Relaxed structures: SrHf15C16

A second Sr atom was put on Hf sites at different distances from the first, in Sr-doped HfC. All runs used one cell of 32 atoms, in which the atoms and the lattice relaxed.

SrHf15C16 (Im-3m), relaxed in r2SCAN (VASP):
{"group": "Im-3m", "cell": {"a": 9.351}, "sites": [["C", "8c", 0.25, 0.25, 0.25], ["C", "12d", 0, 0.25, 0.5], ["C", "12e", 0, 0, 0.2641], ["Hf", "6b", 0, 0, 0.5], ["Hf", "24h", 0, 0.2513, 0.2513], ["Sr", "2a", 0, 0, 0]]}

SrHf15C16 (Im-3m), relaxed in PBEsol (VASP):
{"group": "Im-3m", "cell": {"a": 9.288}, "sites": [["C", "8c", 0.25, 0.25, 0.25], ["C", "12d", 0, 0.25, 0.5], ["C", "12e", 0, 0, 0.2633], ["Hf", "6b", 0, 0, 0.5], ["Hf", "24h", 0, 0.2513, 0.2513], ["Sr", "2a", 0, 0, 0]]}

SrHf7C8 (Fmmm), close pair, relaxed in r2SCAN (VASP):
{"group": "Fmmm", "cell": {"a": 9.479, "b": 13.277, "c": 13.38}, "sites": [["C", "8i", 0, 0, 0.1457], ["C", "8i", 0, 0, 0.3751], ["C", "16k", 0.25, 0.1256, 0.25], ["C", "16m", 0, 0.2438, 0.3686], ["C", "16o", 0.2351, 0.1238, 0.5], ["Hf", "8h", 0, 0.125, 0.5], ["Hf", "16j", 0.25, 0.25, 0.1259], ["Hf", "16m", 0, 0.1254, 0.2516], ["Hf", "16n", 0.2444, 0, 0.3732], ["Sr", "8h", 0, 0.1204, 0]]}

SrHf7C8 (Fmmm), close pair, relaxed in PBEsol (VASP):
{"group": "Fmmm", "cell": {"a": 9.406, "b": 13.181, "c": 13.283}, "sites": [["C", "8i", 0, 0, 0.1447], ["C", "8i", 0, 0, 0.3753], ["C", "16k", 0.25, 0.1256, 0.25], ["C", "16m", 0, 0.2442, 0.3691], ["C", "16o", 0.236, 0.1238, 0.5], ["Hf", "8h", 0, 0.1247, 0.5], ["Hf", "16j", 0.25, 0.25, 0.1259], ["Hf", "16m", 0, 0.1255, 0.2517], ["Hf", "16n", 0.2448, 0, 0.3731], ["Sr", "8h", 0, 0.1206, 0]]}

SrHf7C8 (P4/mmm), far pair, relaxed in r2SCAN (VASP):
{"group": "P4/mmm", "cell": {"a": 6.692, "c": 4.68}, "sites": [["C", "1b", 0, 0, 0.5], ["C", "1d", 0.5, 0.5, 0.5], ["C", "2e", 0, 0.5, 0.5], ["C", "4j", 0.2637, 0.2637, 0], ["Hf", "1c", 0.5, 0.5, 0], ["Hf", "2f", 0, 0.5, 0], ["Hf", "4k", 0.2539, 0.2539, 0.5], ["Sr", "1a", 0, 0, 0]]}

SrHf7C8 (P4/mmm), far pair, relaxed in PBEsol (VASP):
{"group": "P4/mmm", "cell": {"a": 6.64, "c": 4.652}, "sites": [["C", "1b", 0, 0, 0.5], ["C", "1d", 0.5, 0.5, 0.5], ["C", "2e", 0, 0.5, 0.5], ["C", "4j", 0.2631, 0.2631, 0], ["Hf", "1c", 0.5, 0.5, 0], ["Hf", "2f", 0, 0.5, 0], ["Hf", "4k", 0.2537, 0.2537, 0.5], ["Sr", "1a", 0, 0, 0]]}
